Ir6Ge2Si (P-6)

This crystal was built from Pd6Ge2Si (P-6; itself made from Pd2Ge by substitution) by replacing Pd by Ir.

Structure relaxed by PBEsol in a DFT program. Relaxed separately: the hybrid HSE06 and the machine-learned potential MACE-MPA-0.

Computing times, on virtual CPUs of a shared Intel Xeon server
Method | k-points | One run
PBEsol | 6×6×10 | 95 s on 1 CPU
r2SCAN | 6×6×10 | 2.6 min on 1 CPU
HSEsol | 6×6×10 | 97 s on 8 CPUs
HSE06 | 6×6×10 | 97 s on 8 CPUs
MACE-MPA-0 | n/a | under 1 s on 1 CPU
One run is the wall time to compute the 9-atom cell from scratch, at fixed geometry with those k-points, plus any analysis of its bands, orbitals and charges, which differs between methods.

A machine-learned potential finds that this structure, once disturbed, distorts and gains at least 33 meV per atom. PBEsol: This metal's shear constants change too much with the k-mesh or smearing to give. HSE06 tends to make a metal's bands too wide and its moments too large, so a GGA is often nearer to measurement. The density of states is a broadened average over interpolated bands, and can be 20% or more from the value at the Fermi level itself.

data_Ir6Ge2Si
_symmetry_space_group_name_H-M 'P-6'
_symmetry_Int_Tables_number 174
_cell_length_a 6.308
_cell_length_b 6.308
_cell_length_c 3.768
_cell_angle_alpha 90
_cell_angle_beta 90
_cell_angle_gamma 120
loop_
_atom_site_label
_atom_site_fract_x
_atom_site_fract_y
_atom_site_fract_z
Si1 0.6667 0.3333 0
Ge1 0.3333 0.6667 0
Ge2 0 0 0.5
Ir1 0.6215 0.0457 0.5
Ir2 0.0041 0.2661 0

Formation energy (eV/atom): PBEsol gives −0.072, HSE06 gives −0.188, MACE-MPA-0 gives −0.082
Volume per atom (Å³): PBEsol gives 14.43, HSE06 gives 14.42, MACE-MPA-0 gives 14.66
Bulk modulus (GPa): PBEsol gives 254
Density of states at E_F (states/eV per atom): PBEsol gives 0.97, HSE06 gives 0.54
Highest phonon at Γ (cm⁻¹): PBEsol gives 398, MACE-MPA-0 gives 385

It has no band gap in PBEsol, and the states at the Fermi level are mainly Ir d. It has none in HSEsol or HSE06 either.

At 0 K, PBEsol finds it unstable, with imaginary vibration at the zone centre (down to 73i cm⁻¹).